Relaxed structures: W3S5Te

Sheets with different numbers of (001) layers were taken from layered W3S5Te, stacked as in the bulk. Indices refer to the conventional cell of the ordered crystal (Cm). On the hexagonal axes of the simpler crystal in which S and Te aren't told apart, (001) is of the type {0001}. Each sheet stands free in vacuum, and its atoms and in-plane lattice relaxed.

W3S5Te (Cm), relaxed in PBE+D3(BJ) (GPAW):
{"group": "Cm", "cell": {"a": 5.548, "b": 9.605, "c": 6.547, "beta": 105.99}, "sites": [["S", "2a", 0.2481, 0.5, 0.2446], ["S", "4b", 0.0874, 0.1668, 0.7571], ["S", "4b", 0.2486, 0.1678, 0.2552], ["Te", "2a", 0.0686, 0.5, 0.696], ["W", "2a", 0.0087, 0, 0.0057], ["W", "4b", 0.4983, 0.1694, 0.0054]]}

A sheet of W3S5Te (Cm), 1 layer, relaxed in PBE+D3(BJ) (GPAW):
9
Lattice="5.5481 -0.0013 0 -2.773 4.8054 0 0 0 16.5245" pbc="T T F"
S 3.699 -0.001 6.498
S -1.849 3.204 6.498
S 0.925 1.601 6.558
W 2.802 1.601 8.073
W -0.013 3.227 8.073
W 2.761 4.78 8.073
S 3.699 -0.001 9.628
S -1.849 3.204 9.628
Te 0.925 1.601 10.04

A sheet of W3S5Te (Cm), 2 layers, relaxed in PBE+D3(BJ) (GPAW):
18
Lattice="5.5468 -0.0006 0 -2.7718 4.8046 0 0 0 22.8301" pbc="T T F"
S 3.698 0 6.485
S -1.847 3.203 6.485
S 0.925 1.602 6.552
W 2.809 1.602 8.062
W -0.016 3.234 8.062
W 2.758 4.774 8.06
S 3.699 0 9.624
S -1.848 3.204 9.624
Te 0.925 1.601 10.006
S 2.809 1.644 12.817
S 0.02 3.255 12.817
S 0.02 0.034 12.878
W 1.9 0.045 14.39
W -0.91 1.668 14.39
W 1.859 3.218 14.39
S 2.801 1.644 15.945
S 0.025 3.247 15.945
Te 0.024 0.041 16.356
